Relaxed structures: HgClI

In HgClI, every Cl atom was replaced by F or Br. Each began in the structure of HgClI, and the atoms and the lattice relaxed within its symmetry.

HgBrI (P-4m2), held on the lattice of HgClI, relaxed in PBE+D3(BJ) (Quantum ESPRESSO):
{"group": "P-4m2", "cell": {"a": 4.343, "c": 10.781}, "sites": [["Br", "2g", 0, 0.5, 0.8587], ["Hg", "1b", 0.5, 0.5, 0], ["Hg", "1d", 0, 0, 0.5], ["I", "2g", 0, 0.5, 0.3357]]}
